Relaxed structures: Ba2H3I

In Ba2H3I, every I atom was replaced by Cl or Br. Each began in the structure of Ba2H3I, and the atoms and the lattice relaxed within its symmetry.

Ba2H3I (P-3m1), relaxed in LDA (Quantum ESPRESSO):
{"group": "P-3m1", "cell": {"a": 4.395, "c": 7.81}, "sites": [["Ba", "2d", "1/3", "2/3", 0.1868], ["H", "1a", 0, 0, 0], ["H", "2d", "1/3", "2/3", 0.8547], ["I", "1b", 0, 0, 0.5]]}

Ba2H3I (P-3m1), relaxed in mBEEF (VASP):
{"group": "P-3m1", "cell": {"a": 4.573, "c": 8.239}, "sites": [["Ba", "2d", "1/3", "2/3", 0.1831], ["H", "1a", 0, 0, 0], ["H", "2d", "1/3", "2/3", 0.8579], ["I", "1b", 0, 0, 0.5]]}

Ba2H3I (P-3m1), relaxed in LAK (VASP):
{"group": "P-3m1", "cell": {"a": 4.556, "c": 8.202}, "sites": [["Ba", "2d", "1/3", "2/3", 0.1838], ["H", "1a", 0, 0, 0], ["H", "2d", "1/3", "2/3", 0.8568], ["I", "1b", 0, 0, 0.5]]}

Ba2H3Cl (P-3m1), relaxed in PBEsol (VASP):
{"group": "P-3m1", "cell": {"a": 4.356, "c": 7.141}, "sites": [["Ba", "2d", "1/3", "2/3", 0.2079], ["Cl", "1b", 0, 0, 0.5], ["H", "1a", 0, 0, 0], ["H", "2d", "1/3", "2/3", 0.8428]]}

Ba2H3Cl (P-3m1), relaxed in LDA (Quantum ESPRESSO):
{"group": "P-3m1", "cell": {"a": 4.331, "c": 7.002}, "sites": [["Ba", "2d", "1/3", "2/3", 0.2105], ["Cl", "1b", 0, 0, 0.5], ["H", "1a", 0, 0, 0], ["H", "2d", "1/3", "2/3", 0.8398]]}

Ba2H3Cl (P-3m1), relaxed in mBEEF (VASP):
{"group": "P-3m1", "cell": {"a": 4.469, "c": 7.456}, "sites": [["Ba", "2d", "1/3", "2/3", 0.2047], ["Cl", "1b", 0, 0, 0.5], ["H", "1a", 0, 0, 0], ["H", "2d", "1/3", "2/3", 0.8417]]}

Ba2H3Cl (P-3m1), relaxed in LAK (VASP):
{"group": "P-3m1", "cell": {"a": 4.465, "c": 7.336}, "sites": [["Ba", "2d", "1/3", "2/3", 0.2076], ["Cl", "1b", 0, 0, 0.5], ["H", "1a", 0, 0, 0], ["H", "2d", "1/3", "2/3", 0.8388]]}

Ba2H3Br (P-3m1), relaxed in LDA (Quantum ESPRESSO):
{"group": "P-3m1", "cell": {"a": 4.354, "c": 7.344}, "sites": [["Ba", "2d", "1/3", "2/3", 0.2002], ["Br", "1b", 0, 0, 0.5], ["H", "1a", 0, 0, 0], ["H", "2d", "1/3", "2/3", 0.8472]]}

Ba2H3Br (P-3m1), relaxed in mBEEF (VASP):
{"group": "P-3m1", "cell": {"a": 4.508, "c": 7.773}, "sites": [["Ba", "2d", "1/3", "2/3", 0.1955], ["Br", "1b", 0, 0, 0.5], ["H", "1a", 0, 0, 0], ["H", "2d", "1/3", "2/3", 0.8491]]}

Ba2H3Br (P-3m1), relaxed in LAK (VASP):
{"group": "P-3m1", "cell": {"a": 4.497, "c": 7.693}, "sites": [["Ba", "2d", "1/3", "2/3", 0.1973], ["Br", "1b", 0, 0, 0.5], ["H", "1a", 0, 0, 0], ["H", "2d", "1/3", "2/3", 0.8473]]}

Ba2H3Br (P-3m1), held on the lattice of Ba2H3I, relaxed in r2SCAN (our DFT code):
{"group": "P-3m1", "cell": {"a": 4.511, "c": 8.095}, "sites": [["Ba", "2d", "1/3", "2/3", 0.1923], ["Br", "1b", 0, 0, 0.5], ["H", "1a", 0, 0, 0], ["H", "2d", "1/3", "2/3", 0.8563]]}

Ba2H3Br (P-3m1), held on the lattice of Ba2H3I, relaxed in PBEsol (VASP):
{"group": "P-3m1", "cell": {"a": 4.43, "c": 7.914}, "sites": [["Ba", "2d", "1/3", "2/3", 0.1938], ["Br", "1b", 0, 0, 0.5], ["H", "1a", 0, 0, 0], ["H", "2d", "1/3", "2/3", 0.8586]]}

Ba2H3Br (P-3m1), held on the lattice of Ba2H3I, relaxed in LDA (Quantum ESPRESSO):
{"group": "P-3m1", "cell": {"a": 4.396, "c": 7.811}, "sites": [["Ba", "2d", "1/3", "2/3", 0.1959], ["Br", "1b", 0, 0, 0.5], ["H", "1a", 0, 0, 0], ["H", "2d", "1/3", "2/3", 0.8576]]}

Ba2H3Br (P-3m1), held on the lattice of Ba2H3I, relaxed in mBEEF (VASP):
{"group": "P-3m1", "cell": {"a": 4.574, "c": 8.239}, "sites": [["Ba", "2d", "1/3", "2/3", 0.1914], ["Br", "1b", 0, 0, 0.5], ["H", "1a", 0, 0, 0], ["H", "2d", "1/3", "2/3", 0.8546]]}

Ba2H3Br (P-3m1), held on the lattice of Ba2H3I, relaxed in LAK (VASP):
{"group": "P-3m1", "cell": {"a": 4.556, "c": 8.202}, "sites": [["Ba", "2d", "1/3", "2/3", 0.1929], ["Br", "1b", 0, 0, 0.5], ["H", "1a", 0, 0, 0], ["H", "2d", "1/3", "2/3", 0.8545]]}
